Relaxed structures: HfSiC2

In HfSiC2, every Hf atom was replaced by Ti or Zr. Each began in the structure of HfSiC2, and the atoms and the lattice relaxed within its symmetry.

TiSiC2 (P3m1), held on the lattice of HfSiC2, relaxed in PBEsol (VASP):
{"group": "P3m1", "cell": {"a": 3.307, "c": 21.901}, "sites": [["C", "1a", 0, 0, 0.0955], ["C", "1a", 0, 0, 0.5963], ["C", "1b", "1/3", "2/3", 0.331], ["C", "1b", "1/3", "2/3", 0.7293], ["C", "1b", "1/3", "2/3", 0.9772], ["C", "1c", "2/3", "1/3", 0.214], ["C", "1c", "2/3", "1/3", 0.4632], ["C", "1c", "2/3", "1/3", 0.8451], ["Si", "1a", 0, 0, 0.0046], ["Si", "1b", "1/3", "2/3", 0.2429], ["Si", "1c", "2/3", "1/3", 0.1237], ["Si", "1c", "2/3", "1/3", 0.7567], ["Ti", "1a", 0, 0, 0.4985], ["Ti", "1b", "1/3", "2/3", 0.6297], ["Ti", "1b", "1/3", "2/3", 0.8784], ["Ti", "1c", "2/3", "1/3", 0.3659]]}
